Relaxed structures: GaBNP

The amount of O in GaBNP was varied, by putting it in place of one N atom in cells of 36 and 16 atoms. In each cell the atoms and the lattice relaxed.

GaBNP (P-6m2), relaxed in PBE+D3(BJ) (Quantum ESPRESSO):
{"group": "P-6m2", "cell": {"a": 3.199, "c": 6.673}, "sites": [["B", "1b", 0, 0, 0.5], ["Ga", "1a", 0, 0, 0], ["N", "1e", "2/3", "1/3", 0], ["P", "1d", "1/3", "2/3", 0.5]]}

O substituting for N in GaBNP (P-6m2), 11.1% O, relaxed in PBE+D3(BJ) (Quantum ESPRESSO) (doubtful):
{"group": "R3m", "cell": {"a": 9.605, "c": 19.42}, "sites": [["B", "9b", 0.2221, 0.1111, 0.9441], ["B", "9b", 0.2222, 0.1111, 0.6097], ["B", "9b", 0.2222, 0.1111, 0.2783], ["Ga", "9b", 0.2183, 0.4367, 0.1129], ["Ga", "9b", 0.2206, 0.1103, 0.7781], ["Ga", "9b", 0.2217, 0.1108, 0.1109], ["N", "3a", 0, 0, 0.1109], ["N", "3a", 0, 0, 0.7768], ["N", "18c", 0.0015, 0.334, 0.4443], ["O", "3a", 0, 0, 0.4453], ["P", "9b", 0.1111, 0.2221, 0.2784], ["P", "9b", 0.1111, 0.2222, 0.9443], ["P", "9b", 0.1111, 0.5556, 0.277]]}

O substituting for N in GaBNP (P-6m2), 25% O, relaxed in PBE+D3(BJ) (Quantum ESPRESSO):
{"group": "P3m1", "cell": {"a": 6.388, "c": 6.224}, "sites": [["B", "1c", "2/3", "1/3", 0.4804], ["B", "3d", 0.1669, 0.3337, 0.4714], ["Ga", "1c", "2/3", "1/3", 0.0156], ["Ga", "3d", 0.1718, 0.3435, 0.0503], ["N", "3d", 0.5002, 0.0004, 0.9901], ["O", "1a", 0, 0, 0.0078], ["P", "1b", "1/3", "2/3", 0.5046], ["P", "3d", 0.3335, 0.1668, 0.4965]]}
